Computed properties of SnTiSe4 (P-42c)

SnTiSe4 was modelled from SnGeSe4 (P-42c) by replacing Ge by Ti.

Method
We optimised the atoms and lattice with plane-wave r2SCAN in VASP, keeping the symmetry. For comparison we relaxed it with PBEsol (VASP), the machine-learned potential SevenNet-l3i5 and revTPSS (VASP).

Computing times, on virtual CPUs of a shared Intel Xeon server
Method | k-points | One run
r2SCAN (VASP) | 6×6×4 | 4.1 min on 4 CPUs
PBEsol (VASP) | 6×6×4 | 3.9 min on 2 CPUs
revTPSS (VASP) | 6×6×4 | 3.3 min on 4 CPUs
SevenNet-l3i5 | n/a | under 1 s on 1 CPU
One run is the wall time to compute the 12-atom cell from scratch, at fixed geometry with those k-points, plus any analysis of its bands, orbitals and charges, which differs between methods.

Optical values are for the mean permittivity over polarisations, from direct transitions, broadened by 0.1 eV or more, and lack excitons, local fields and phonons. They have a k-mesh of their own (8×8×6), which can leave them a few per cent off. In tests on known crystals, the index and extinction at 193 nm were typically 0.1 off, and at times 0.6. The density of states is a broadened average over interpolated bands, and can be 20% or more from the value at the Fermi level itself.

Properties
Property | Method and value
Formation energy (eV/atom) | r2SCAN gives −0.689, PBEsol gives −0.504, SevenNet-l3i5 gives −0.614, revTPSS gives −0.571
Volume per atom (Å³) | r2SCAN gives 30.12, PBEsol gives 28.19, SevenNet-l3i5 gives 32.00, revTPSS gives 29.27
Reflectance at 589 nm (%) | r2SCAN gives 31.5, PBEsol gives 37.1, revTPSS gives 35.7
Refractive index at 589 nm | r2SCAN gives 3.39, PBEsol gives 3.61, revTPSS gives 3.65
Extinction coefficient at 193 nm | r2SCAN gives 1.33, PBEsol gives 1.41, revTPSS gives 1.48
Bulk modulus (GPa) | SevenNet-l3i5 gives 14
Density of states within 0.4 eV of E_F (states/eV per atom) | r2SCAN gives 0.17, PBEsol gives 0.26, revTPSS gives 0.20

It has no band gap in r2SCAN, and the states at the Fermi level are mainly Se p.

Stability
At 0 K, SevenNet-l3i5 finds a vibration that is very soft or unstable.

Structure
data_SnTiSe4
_symmetry_space_group_name_H-M 'P-42c'
_symmetry_Int_Tables_number 112
_cell_length_a 5.841
_cell_length_b 5.841
_cell_length_c 10.592
_cell_angle_alpha 90
_cell_angle_beta 90
_cell_angle_gamma 90
loop_
_atom_site_label
_atom_site_fract_x
_atom_site_fract_y
_atom_site_fract_z
Ti1 0.5 0 0.25
Se1 0.266 0.2568 0.1285
Sn1 0 0 0